Crystal record: Sb2STe2 (Pm)

The starting structure is that of Sb2Te3 (R-3m), with 1/3 of the Te replaced by S in one ordered arrangement.

Method
VASP relaxed the cell in HSE06+D3, with PBE PAW potentials (S, Sb_GW, Te_GW), a 370 eV cutoff, Gaussian smearing of 0.02 eV, 25% exact exchange screened at 0.2 1/Å, Pulay mixing, and energies, forces and stresses corrected to twice the k-points along each axis by r2SCAN's change. A copy was also relaxed with r2SCAN+D3(BJ) (our DFT code).

Computing times, on virtual CPUs of a shared AMD EPYC server
Method | k-points | One run
HSE06+D3 (VASP) | 2×4×2 | not given
r2SCAN+D3(BJ) (our DFT code) | 4×6×3 | 2.2 min on 1 CPU
MS-B86bl (VASP) | 4×6×3 | not given
r2SCAN+rVV10 (VASP) | 4×6×3 | not given
One run is the wall time to compute the 10-atom cell from scratch, at fixed geometry with those k-points, plus any analysis of its bands, orbitals and charges, which differs between methods. Semilocal runs correct the energies, forces and stresses of HSE06+D3 (VASP) for a coarse k-mesh, and a single run's time leaves them out.

Spin-orbit coupling is left out of the properties listed below, though the crystal holds Sb and Te. The formation energy's elemental references include the S8 molecule. HSE06+D3 (VASP): In tests on layered crystals, this functional mostly had a layer's own lattice within 1%, but put the layers 2 to 3% too far apart. The HSE06+D3 k-mesh is coarse, which can put its gap about 0.05 eV off.

Structure
data_Sb2STe2
_symmetry_space_group_name_H-M 'Pm'
_symmetry_Int_Tables_number 6
_cell_length_a 7.377
_cell_length_b 4.138
_cell_length_c 10.304
_cell_angle_alpha 90
_cell_angle_beta 102.66
_cell_angle_gamma 90
loop_
_atom_site_label
_atom_site_fract_x
_atom_site_fract_y
_atom_site_fract_z
S1 0.2547 0 0.6796
S2 0.4639 0.5 0.9862
Sb1 0.5867 0 0.7985
Sb2 0.3794 0 0.1606
Sb3 0.1508 0.5 0.8217
Sb4 0.8937 0.5 0.2067
Te1 0.7832 0 0.3699
Te2 0.0064 0 0.9939
Te3 0.2733 0.5 0.3407
Te4 0.7078 0.5 0.6424

Stability
At 0 K, rVV10 in our DFT code finds no imaginary vibration at the zone centre.

Properties
Band gap (eV): HSE06+D3 gives 0.50, r2SCAN+D3(BJ) gives 0.38
Formation energy (eV/atom): r2SCAN+D3(BJ) gives −0.179
Volume per atom (Å³): HSE06+D3 gives 30.69, r2SCAN+D3(BJ) gives 30.51

In HSE06+D3 the gap is indirect. LDA in the program VASP disagrees on the band gap, giving 0.07 eV. Local-orbital LDA in the program CP2K disagrees on the band gap, giving 0.12 eV.

Experiment
A sample of this composition has been made, with a cell that fits R-3m (quoted by Aliyev et al., 2024).